Relaxed structures: BaPbHgO2Br2

In BaPbHgO2Br2, every Hg atom was replaced by Mg, Zn or Cd. Each began in the structure of BaPbHgO2Br2, and the atoms and the lattice relaxed within its symmetry.

BaPbMgO2Br2 (Cm), relaxed in PBEsol (doubtful: two programs disagree under PBEsol):
{"group": "Cm", "cell": {"a": 12.131, "b": 3.969, "c": 7.727, "beta": 121.32}, "sites": [["Ba", "2a", 0.4937, 0.5, 0.9932], ["Br", "2a", 0.1156, 0.5, 0.4205], ["Br", "2a", 0.2332, 0.5, 0.0247], ["Mg", "2a", 0.1778, 0, 0.7253], ["O", "2a", 0.0014, 0, 0.6664], ["O", "2a", 0.3566, 0, 0.7957], ["Pb", "2a", 0.3816, 0, 0.525]]}

BaPbMgO2Br2 (Cm), relaxed in r2SCAN+rVV10:
{"group": "Cm", "cell": {"a": 12.159, "b": 3.969, "c": 7.797, "beta": 122.17}, "sites": [["Ba", "2a", 0.4976, 0.5, 0.9967], ["Br", "2a", 0.1116, 0.5, 0.4204], ["Br", "2a", 0.2367, 0.5, 0.0253], ["Mg", "2a", 0.1775, 0, 0.7246], ["O", "2a", 0.0012, 0, 0.6659], ["O", "2a", 0.3558, 0, 0.7928], ["Pb", "2a", 0.3795, 0, 0.525]]}

BaPbZnO2Br2 (Cm), relaxed in PBEsol:
{"group": "Cm", "cell": {"a": 11.606, "b": 4.055, "c": 7.87, "beta": 121.48}, "sites": [["Ba", "2a", 0.4949, 0.5, 0.9951], ["Br", "2a", 0.1117, 0.5, 0.4028], ["Br", "2a", 0.2381, 0.5, 0.0485], ["O", "2a", 0.0036, 0, 0.6672], ["O", "2a", 0.3536, 0, 0.7913], ["Pb", "2a", 0.3801, 0, 0.5201], ["Zn", "2a", 0.178, 0, 0.7257]]}

BaPbZnO2Br2 (Cm), relaxed in r2SCAN+rVV10:
{"group": "Cm", "cell": {"a": 11.673, "b": 4.058, "c": 7.925, "beta": 121.91}, "sites": [["Ba", "2a", 0.497, 0.5, 0.9974], ["Br", "2a", 0.1095, 0.5, 0.4031], ["Br", "2a", 0.2399, 0.5, 0.0482], ["O", "2a", 0.0037, 0, 0.6671], ["O", "2a", 0.3526, 0, 0.7888], ["Pb", "2a", 0.3797, 0, 0.522], ["Zn", "2a", 0.1774, 0, 0.7241]]}

BaPbCdO2Br2 (Cm), relaxed in r2SCAN+rVV10:
{"group": "Cm", "cell": {"a": 12.353, "b": 4.054, "c": 7.971, "beta": 122.42}, "sites": [["Ba", "2a", 0.4992, 0.5, 0.9969], ["Br", "2a", 0.1075, 0.5, 0.4031], ["Br", "2a", 0.2413, 0.5, 0.0445], ["Cd", "2a", 0.1778, 0, 0.7259], ["O", "2a", 0.3664, 0, 0.7967], ["O", "2a", 0.4905, 0.5, 0.6604], ["Pb", "2a", 0.3772, 0, 0.5231]]}
